Al3Ga5Te2Se2S4 (P1)

This crystal was derived from In4TeSeS2 (Pm; itself made from InS by substitution) by replacing In by Al, then replacing 62.5% of the Al by Ga in an ordered pattern.

We optimised the atoms and lattice with plane-wave PBEsol in VASP. We then ran the hybrid HSE06@PBE (GPAW) on the result. For comparison we relaxed it with the machine-learned potential SevenNet-l3i5.

Computing times, on virtual CPUs of a shared server
Method | k-points | One run
PBEsol (VASP) | 4×4×4 | not given
r2SCAN (GPAW) | 4×4×4 | 21 min on 8 CPUs
HSE06@PBE (GPAW) | 3×3×3 | 4.1 min on 6 CPUs
SevenNet-l3i5 | n/a | under 1 s on 1 CPU
One run is the wall time to compute the 16-atom cell from scratch, at fixed geometry with those k-points, plus any analysis of its bands, orbitals and charges, which differs between methods.

The HSE06@PBE k-mesh misses a band edge, which was reached by a step of 0.12 eV along the PBEsol bands. Spin-orbit coupling is left out of the properties listed below, though the crystal holds Te. The formation energy's elemental references include the S8 molecule.

The crystal is triclinic (P1). Its primitive cell in extended XYZ format, in Å:
16
Lattice="3.8146 -5.8293 0.0046 3.8075 5.8246 -0.0037 -3.8098 -0.1465 9.2605" pbc="T T T"
S 1.905 -1.767 1.681
S 5.71 -1.821 1.642
S 0.013 -1.151 6.064
S 3.812 -1.161 6.08
Se 3.798 1.036 3.033
Se 0.006 1.008 3.045
Al 1.918 -3.379 3.287
Al 1.914 3.406 5.833
Al 3.827 -0.596 1.22
Ga 1.886 2.55 3.484
Ga 1.904 -2.589 5.663
Ga -0.029 -0.516 1.089
Ga 3.833 0.104 8.017
Ga -0.011 -0.001 8.091
Te -1.871 1.847 7.92
Te 1.885 1.821 7.944

At 0 K, SevenNet-l3i5 finds no imaginary vibration in a supercell of 64 atoms. Its PBEsol energy of mixing from Al4TeSeS2 and Ga4TeSeS2 in the Pm structure is −21 meV/atom.

Method | Band gap (eV) | Formation energy (eV/atom) | Volume per atom (Å³) | Bulk modulus (GPa)
PBEsol | 1.27 | −0.511 | 25.71 | n/a
HSE06@PBE | 2.00 | n/a | n/a | n/a
SevenNet-l3i5 | n/a | −0.550 | 27.07 | 28

In PBEsol the gap is indirect.